Relaxed structures: GeSi3O8

Biaxial strain was applied to GeSi3O8 in the (001) plane. Positive strain is tensile. Indices refer to the conventional cell of the ordered crystal (P2/m). On the tetragonal axes of the simpler crystal in which Si and Ge aren't told apart, (001) is of the type {100}. The atoms and the rest of the lattice relaxed, so that the only stress is the imposed one.

GeSi3O8 (P2/m), -1% biaxial strain in the (001) plane, relaxed in PBE (VASP):
{"group": "P2/m", "cell": {"a": 4.248, "b": 2.719, "c": 8.689, "beta": 90.25}, "sites": [["Ge", "1e", 0.5, 0.5, 0], ["O", "2m", 0.2906, 0, 0.8988], ["O", "2m", 0.304, 0, 0.4073], ["O", "2n", 0.1894, 0.5, 0.1654], ["O", "2n", 0.1984, 0.5, 0.6504], ["Si", "1h", 0.5, 0.5, 0.5], ["Si", "2m", 0.0006, 0, 0.2575]]}

GeSi3O8 (P2/m), +1% biaxial strain in the (001) plane, relaxed in PBE (VASP):
{"group": "P2/m", "cell": {"a": 4.334, "b": 2.774, "c": 8.528, "beta": 90.33}, "sites": [["Ge", "1e", 0.5, 0.5, 0], ["O", "2m", 0.2991, 0, 0.8953], ["O", "2m", 0.3105, 0, 0.4037], ["O", "2n", 0.1803, 0.5, 0.1614], ["O", "2n", 0.1923, 0.5, 0.647], ["Si", "1h", 0.5, 0.5, 0.5], ["Si", "2m", 0.0001, 0, 0.7427]]}

GeSi3O8 (P2/m), +2% biaxial strain in the (001) plane, relaxed in PBE (VASP):
{"group": "P2/m", "cell": {"a": 4.377, "b": 2.802, "c": 8.455, "beta": 90.37}, "sites": [["Ge", "1e", 0.5, 0.5, 0], ["O", "2m", 0.3019, 0, 0.8941], ["O", "2m", 0.3127, 0, 0.4023], ["O", "2n", 0.1769, 0.5, 0.16], ["O", "2n", 0.1904, 0.5, 0.6458], ["Si", "1h", 0.5, 0.5, 0.5], ["Si", "2m", 0.0003, 0, 0.7429]]}

GeSi3O8 (P2/m), +2% biaxial strain in the (001) plane, other dimensions held, relaxed in PBE (VASP):
{"group": "P2/m", "cell": {"a": 4.377, "b": 2.802, "c": 8.607, "beta": 90.3}, "sites": [["Ge", "1e", 0.5, 0.5, 0], ["O", "2m", 0.3002, 0, 0.8959], ["O", "2m", 0.3109, 0, 0.4043], ["O", "2n", 0.1788, 0.5, 0.1623], ["O", "2n", 0.1923, 0.5, 0.6475], ["Si", "1h", 0.5, 0.5, 0.5], ["Si", "2m", 0.0002, 0, 0.7425]]}
